Relaxed structures: Li2TaNbO6

In Li2TaNbO6, one Li atom in 8 (site 1 of 2) was replaced by Mn, Ni or Zn. All runs used one cell of 40 atoms, in which the atoms and the lattice relaxed.

Li2TaNbO6 (R3), relaxed in r2SCAN (VASP):
{"group": "R3", "cell": {"a": 5.133, "c": 13.843}, "sites": [["Li", "3a", 0, 0, 0.2196], ["Li", "3a", 0, 0, 0.7169], ["Nb", "3a", 0, 0, 0.5018], ["O", "9b", 0.0106, 0.6312, 0.7692], ["O", "9b", 0.0112, 0.3784, 0.2694], ["Ta", "3a", 0, 0, 0.0024]]}

Mn substituting for Li (site 1 of 2) in Li2TaNbO6 (R3), 1 in 8, spin-polarized, relaxed in r2SCAN (VASP):
{"group": "R3", "cell": {"a": 10.346, "c": 13.868}, "sites": [["Li", "3a", 0, 0, 0.7828], ["Li", "9b", 0.0008, 0.4994, 0.775], ["Li", "9b", 0.168, 0.3367, 0.6133], ["Mn", "3a", 0, 0, 0.2767], ["Nb", "3a", 0, 0, 0.4945], ["Nb", "9b", 0.0052, 0.5039, 0.4947], ["O", "9b", 0.0038, 0.6908, 0.2339], ["O", "9b", 0.004, 0.816, 0.7337], ["O", "9b", 0.005, 0.1933, 0.2325], ["O", "9b", 0.0054, 0.3135, 0.7323], ["O", "9b", 0.0191, 0.1613, 0.9005], ["O", "9b", 0.0213, 0.8586, 0.3976], ["O", "9b", 0.17, 0.0228, 0.5663], ["O", "9b", 0.1708, 0.1473, 0.0675], ["Ta", "3a", 0, 0, 0.9973], ["Ta", "9b", 0.1688, 0.3398, 0.3272]]}

Ni substituting for Li (site 1 of 2) in Li2TaNbO6 (R3), 1 in 8, spin-polarized, relaxed in r2SCAN (VASP):
{"group": "R3", "cell": {"a": 10.274, "c": 13.894}, "sites": [["Li", "3a", 0, 0, 0.7827], ["Li", "9b", 0.0032, 0.5027, 0.7771], ["Li", "9b", 0.1661, 0.8313, 0.6155], ["Nb", "3a", 0, 0, 0.498], ["Nb", "9b", 0.0014, 0.5001, 0.4966], ["Ni", "3a", 0, 0, 0.2937], ["O", "9b", 0.0042, 0.1843, 0.2312], ["O", "9b", 0.0043, 0.3169, 0.7315], ["O", "9b", 0.0046, 0.8154, 0.7316], ["O", "9b", 0.0055, 0.6911, 0.2315], ["O", "9b", 0.0159, 0.8554, 0.3972], ["O", "9b", 0.0176, 0.1613, 0.8976], ["O", "9b", 0.172, 0.0222, 0.566], ["O", "9b", 0.1729, 0.1492, 0.0631], ["Ta", "3a", 0, 0, 0.9972], ["Ta", "9b", 0.1681, 0.3371, 0.3287]]}

Ni substituting for Li (site 1 of 2) in Li2TaNbO6 (R3), 1 in 8, spin-polarized, relaxed in PBEsol (VASP):
{"group": "R3", "cell": {"a": 10.263, "c": 13.843}, "sites": [["Li", "3a", 0, 0, 0.7792], ["Li", "9b", 0.0036, 0.5024, 0.7789], ["Li", "9b", 0.1668, 0.8317, 0.6143], ["Nb", "3a", 0, 0, 0.4988], ["Nb", "9b", 0, 0.4996, 0.4957], ["Ni", "3a", 0, 0, 0.2958], ["O", "9b", 0.0036, 0.316, 0.7314], ["O", "9b", 0.004, 0.1856, 0.2308], ["O", "9b", 0.0053, 0.815, 0.7309], ["O", "9b", 0.0061, 0.6919, 0.2307], ["O", "9b", 0.0143, 0.8527, 0.4], ["O", "9b", 0.019, 0.1618, 0.8973], ["O", "9b", 0.1719, 0.0232, 0.5662], ["O", "9b", 0.1733, 0.1485, 0.0628], ["Ta", "3a", 0, 0, 0.9955], ["Ta", "9b", 0.166, 0.8324, 0.3293]]}

Zn substituting for Li (site 1 of 2) in Li2TaNbO6 (R3), 1 in 8, spin-polarized, relaxed in r2SCAN (VASP):
{"group": "R3", "cell": {"a": 10.31, "c": 13.868}, "sites": [["Li", "3a", 0, 0, 0.7825], ["Li", "9b", 0.1664, 0.3334, 0.108], ["Li", "9b", 0.1684, 0.3369, 0.613], ["Nb", "3a", 0, 0, 0.494], ["Nb", "9b", 0.0038, 0.5036, 0.4945], ["O", "9b", 0.0036, 0.8154, 0.734], ["O", "9b", 0.0037, 0.1866, 0.2335], ["O", "9b", 0.0044, 0.6907, 0.2338], ["O", "9b", 0.0054, 0.3147, 0.7328], ["O", "9b", 0.0191, 0.1621, 0.9], ["O", "9b", 0.0204, 0.8582, 0.3985], ["O", "9b", 0.1712, 0.1482, 0.0665], ["O", "9b", 0.1713, 0.0226, 0.5664], ["Ta", "3a", 0, 0, 0.9967], ["Ta", "9b", 0.1683, 0.3389, 0.3273], ["Zn", "3a", 0, 0, 0.2764]]}

Zn substituting for Li (site 1 of 2) in Li2TaNbO6 (R3), 1 in 8, spin-polarized, relaxed in PBEsol (VASP):
{"group": "R3", "cell": {"a": 10.315, "c": 13.823}, "sites": [["Li", "3a", 0, 0, 0.7814], ["Li", "9b", 0.0001, 0.5002, 0.7748], ["Li", "9b", 0.1676, 0.8318, 0.6115], ["Nb", "3a", 0, 0, 0.4927], ["Nb", "9b", 0.0037, 0.5033, 0.4935], ["O", "9b", 0.0033, 0.1866, 0.2341], ["O", "9b", 0.0035, 0.814, 0.7345], ["O", "9b", 0.0043, 0.6919, 0.2342], ["O", "9b", 0.0053, 0.3137, 0.7336], ["O", "9b", 0.0204, 0.1624, 0.9005], ["O", "9b", 0.0213, 0.8588, 0.3995], ["O", "9b", 0.1711, 0.0236, 0.5669], ["O", "9b", 0.1713, 0.1472, 0.0671], ["Ta", "3a", 0, 0, 0.9959], ["Ta", "9b", 0.1681, 0.3383, 0.3264], ["Zn", "3a", 0, 0, 0.2747]]}
